Relaxed structures: W3Mo

One point defect at a time was put into W3Mo: Mo vacancy; W vacancy (site 2 of 3); W vacancy (site 3 of 3). The perfect cell has 32 atoms. Its lattice was held, and the atoms relaxed.

W3Mo (C2/m), relaxed in r2SCAN+D3(BJ)-ATM:
{"group": "C2/m", "cell": {"a": 10.476, "b": 8.937, "c": 2.733, "beta": 99.98}, "sites": [["Mo", "4i", 0.1249, 0.5, 0.2489], ["W", "4e", 0.25, 0.25, 0], ["W", "4h", 0, 0.2504, 0.5], ["W", "4i", 0.1252, 0, 0.2512]]}

A neutral Mo vacancy in W3Mo (C2/m), 32-atom cell, relaxed in r2SCAN:
31
Lattice="-4.2955 -4.478 -5.3932 -4.2955 4.478 -5.3932 6.2011 4.478 -5.3904" pbc="T T T"
W -1.688 4.478 -12.817
W -3.095 2.212 -12.109
Mo 0.692 4.478 -11.446
W -5.959 2.237 -10.775
W -0.731 2.229 -10.78
W -7.398 0 -10.107
W -2.149 4.478 -10.107
W -3.57 2.231 -9.439
W 1.66 2.24 -9.447
W 1.66 6.716 -9.447
Mo -4.996 0 -8.764
W 0.228 0 -8.762
Mo 0.246 4.478 -8.748
W -1.206 -2.214 -8.112
W -1.206 2.214 -8.112
W 4.046 2.243 -8.083
W 4.046 6.713 -8.083
Mo -2.628 0 -7.44
W -2.611 4.478 -7.395
Mo 2.625 4.478 -7.399
W -4.05 -2.235 -6.745
W -4.05 2.235 -6.745
W 1.2 2.266 -6.716
W -0.248 0 -6.08
Mo -0.229 4.478 -6.069
W 4.992 4.478 -6.065
W -1.663 2.241 -5.382
W 3.565 2.249 -5.387
Mo -3.102 0 -4.724
W 0.726 2.247 -4.046
W -0.699 0 -3.382

A neutral Mo vacancy in W3Mo (C2/m), 32-atom cell, relaxed in PBEsol:
31
Lattice="-4.2792 -4.4512 -5.3677 -4.2792 4.4512 -5.3677 6.1736 4.4512 -5.3618" pbc="T T T"
W -1.688 4.451 -12.754
W -3.087 2.198 -12.052
Mo 0.685 4.451 -11.39
W -5.936 2.222 -10.724
W -0.731 2.215 -10.726
W -7.369 0 -10.059
W -2.142 4.451 -10.058
W -3.557 2.214 -9.394
W 1.649 2.228 -9.399
W 1.649 6.674 -9.399
Mo -4.98 0 -8.72
W 0.221 0 -8.723
Mo 0.244 4.451 -8.702
W -1.202 -2.202 -8.07
W -1.202 2.202 -8.07
W 4.026 2.23 -8.04
W 4.026 6.673 -8.04
Mo -2.62 0 -7.404
W -2.598 4.451 -7.359
Mo 2.611 4.451 -7.36
W -4.034 -2.219 -6.714
W -4.034 2.219 -6.714
W 1.192 2.254 -6.684
W -0.25 0 -6.052
Mo -0.227 4.451 -6.034
W 4.971 4.451 -6.036
W -1.657 2.229 -5.356
W 3.548 2.236 -5.359
Mo -3.091 0 -4.702
W 0.722 2.238 -4.026
W -0.696 0 -3.365

A neutral Mo vacancy in W3Mo (C2/m), 32-atom cell, relaxed in r2SCAN+D3(BJ)-ATM:
31
Lattice="-4.2881 -4.4685 -5.3851 -4.2881 4.4685 -5.3851 6.1882 4.4685 -5.3805" pbc="T T T"
W -1.687 4.469 -12.796
W -3.091 2.207 -12.09
Mo 0.688 4.469 -11.427
W -5.949 2.232 -10.759
W -0.732 2.224 -10.762
W -7.385 0 -10.092
W -2.146 4.469 -10.091
W -3.564 2.225 -9.425
W 1.655 2.235 -9.431
W 1.655 6.702 -9.431
Mo -4.986 0 -8.75
W 0.226 0 -8.748
Mo 0.245 4.469 -8.734
W -1.205 -2.209 -8.099
W -1.205 2.209 -8.099
W 4.037 2.239 -8.069
W 4.037 6.698 -8.069
Mo -2.624 0 -7.429
W -2.607 4.469 -7.383
Mo 2.619 4.469 -7.386
W -4.043 -2.229 -6.735
W -4.043 2.229 -6.735
W 1.197 2.262 -6.705
W -0.249 0 -6.07
Mo -0.229 4.469 -6.058
W 4.98 4.469 -6.055
W -1.661 2.237 -5.373
W 3.557 2.245 -5.377
Mo -3.097 0 -4.717
W 0.724 2.244 -4.04
W -0.697 0 -3.377

A neutral W vacancy (site 2 of 3) in W3Mo (C2/m), 32-atom cell, relaxed in r2SCAN:
{"group": "C2", "cell": {"a": 13.79, "b": 8.956, "c": 10.497, "beta": 128.55}, "sites": [["Mo", "4c", 0.0617, 0.6253, 0.1877], ["Mo", "4c", 0.0628, 0.1239, 0.6867], ["Mo", "4c", 0.1845, 0.1225, 0.561], ["Mo", "4c", 0.1874, 0.6245, 0.0633], ["W", "2a", 0, 0.3752, 0], ["W", "2a", 0, 0.8748, 0], ["W", "2b", 0, 0.3748, 0.5], ["W", "4c", 0.061, 0.1245, 0.1871], ["W", "4c", 0.0619, 0.6263, 0.6858], ["W", "4c", 0.1243, 0.375, 0.8723], ["W", "4c", 0.1247, 0.8751, 0.8735], ["W", "4c", 0.1253, 0.8749, 0.3769], ["W", "4c", 0.1261, 0.3751, 0.375], ["W", "4c", 0.1859, 0.6272, 0.5621], ["W", "4c", 0.1884, 0.1255, 0.064], ["W", "4c", 0.2481, 0.8753, 0.7486], ["W", "4c", 0.2484, 0.8747, 0.2502]]}

A neutral W vacancy (site 2 of 3) in W3Mo (C2/m), 32-atom cell, relaxed in PBEsol:
{"group": "C2", "cell": {"a": 13.729, "b": 8.902, "c": 10.453, "beta": 128.59}, "sites": [["Mo", "4c", 0.0617, 0.6253, 0.1878], ["Mo", "4c", 0.0627, 0.1237, 0.6865], ["Mo", "4c", 0.1846, 0.1226, 0.561], ["Mo", "4c", 0.1876, 0.6245, 0.0636], ["W", "2a", 0, 0.3755, 0], ["W", "2a", 0, 0.8745, 0], ["W", "2b", 0, 0.3745, 0.5], ["W", "4c", 0.0611, 0.1244, 0.1873], ["W", "4c", 0.0618, 0.6264, 0.6858], ["W", "4c", 0.1243, 0.3751, 0.8723], ["W", "4c", 0.1248, 0.8752, 0.8737], ["W", "4c", 0.1248, 0.8749, 0.3769], ["W", "4c", 0.1263, 0.3751, 0.3752], ["W", "4c", 0.186, 0.6271, 0.562], ["W", "4c", 0.1885, 0.1255, 0.064], ["W", "4c", 0.2479, 0.8756, 0.7483], ["W", "4c", 0.2484, 0.8744, 0.2506]]}

A neutral W vacancy (site 2 of 3) in W3Mo (C2/m), 32-atom cell, relaxed in r2SCAN+D3(BJ)-ATM:
{"group": "C2", "cell": {"a": 13.768, "b": 8.937, "c": 10.476, "beta": 128.56}, "sites": [["Mo", "4c", 0.0616, 0.6253, 0.1877], ["Mo", "4c", 0.0627, 0.1237, 0.6865], ["Mo", "4c", 0.1845, 0.1225, 0.5611], ["Mo", "4c", 0.1874, 0.6245, 0.0633], ["W", "2a", 0, 0.3752, 0], ["W", "2a", 0, 0.8748, 0], ["W", "2b", 0, 0.3748, 0.5], ["W", "4c", 0.061, 0.1245, 0.1872], ["W", "4c", 0.0618, 0.6264, 0.6857], ["W", "4c", 0.1243, 0.375, 0.8723], ["W", "4c", 0.1247, 0.8751, 0.8734], ["W", "4c", 0.1253, 0.8749, 0.377], ["W", "4c", 0.1261, 0.3751, 0.375], ["W", "4c", 0.1859, 0.6272, 0.5622], ["W", "4c", 0.1884, 0.1255, 0.0639], ["W", "4c", 0.2481, 0.8753, 0.7485], ["W", "4c", 0.2485, 0.8747, 0.2502]]}

A neutral W vacancy (site 3 of 3) in W3Mo (C2/m), 32-atom cell, relaxed in r2SCAN:
{"group": "P-1", "cell": {"a": 8.221, "b": 8.221, "c": 9.357, "alpha": 103.24, "beta": 107.0, "gamma": 113.99}, "sites": [["Mo", "2i", 0.3748, 0.0623, 0.436], ["Mo", "2i", 0.375, 0.813, 0.186], ["Mo", "2i", 0.3756, 0.3105, 0.687], ["Mo", "2i", 0.3761, 0.5674, 0.9384], ["W", "1b", 0, 0, 0.5], ["W", "1c", 0, 0.5, 0], ["W", "1h", 0.5, 0.5, 0.5], ["W", "2i", 0.0018, 0.2485, 0.7502], ["W", "2i", 0.1236, 0.1879, 0.3121], ["W", "2i", 0.1261, 0.438, 0.5633], ["W", "2i", 0.1276, 0.6887, 0.8135], ["W", "2i", 0.1286, 0.9373, 0.0615], ["W", "2i", 0.2485, 0.6247, 0.3723], ["W", "2i", 0.2513, 0.3741, 0.125], ["W", "2i", 0.2514, 0.8754, 0.6265], ["W", "2i", 0.2515, 0.1253, 0.8769], ["W", "2i", 0.4994, 0.7518, 0.7515]]}

A neutral W vacancy (site 3 of 3) in W3Mo (C2/m), 32-atom cell, relaxed in PBEsol:
{"group": "P-1", "cell": {"a": 8.182, "b": 8.182, "c": 9.31, "alpha": 103.24, "beta": 106.93, "gamma": 114.08}, "sites": [["Mo", "2i", 0.3748, 0.0622, 0.4359], ["Mo", "2i", 0.3752, 0.8131, 0.186], ["Mo", "2i", 0.3757, 0.3106, 0.6873], ["Mo", "2i", 0.3762, 0.5671, 0.9386], ["W", "1b", 0, 0, 0.5], ["W", "1c", 0, 0.5, 0], ["W", "1h", 0.5, 0.5, 0.5], ["W", "2i", 0.0022, 0.2485, 0.7506], ["W", "2i", 0.1236, 0.1878, 0.3121], ["W", "2i", 0.1262, 0.4381, 0.5635], ["W", "2i", 0.128, 0.6889, 0.8137], ["W", "2i", 0.1284, 0.9373, 0.0616], ["W", "2i", 0.2486, 0.6249, 0.3723], ["W", "2i", 0.2515, 0.8756, 0.6263], ["W", "2i", 0.2516, 0.3742, 0.1248], ["W", "2i", 0.2523, 0.1252, 0.8768], ["W", "2i", 0.4994, 0.752, 0.7517]]}

A neutral W vacancy (site 3 of 3) in W3Mo (C2/m), 32-atom cell, relaxed in r2SCAN+D3(BJ)-ATM:
{"group": "P-1", "cell": {"a": 8.207, "b": 8.207, "c": 9.339, "alpha": 103.22, "beta": 107.0, "gamma": 114.02}, "sites": [["Mo", "2i", 0.3748, 0.0623, 0.436], ["Mo", "2i", 0.3751, 0.813, 0.1859], ["Mo", "2i", 0.3755, 0.3105, 0.687], ["Mo", "2i", 0.3761, 0.5675, 0.9384], ["W", "1b", 0, 0, 0.5], ["W", "1c", 0, 0.5, 0], ["W", "1h", 0.5, 0.5, 0.5], ["W", "2i", 0.0018, 0.2485, 0.7502], ["W", "2i", 0.1236, 0.1879, 0.3121], ["W", "2i", 0.1261, 0.438, 0.5633], ["W", "2i", 0.1278, 0.6889, 0.8136], ["W", "2i", 0.1286, 0.9373, 0.0616], ["W", "2i", 0.2484, 0.6247, 0.3723], ["W", "2i", 0.2513, 0.3741, 0.125], ["W", "2i", 0.2516, 0.8755, 0.6266], ["W", "2i", 0.2517, 0.1254, 0.8769], ["W", "2i", 0.4994, 0.7518, 0.7516]]}
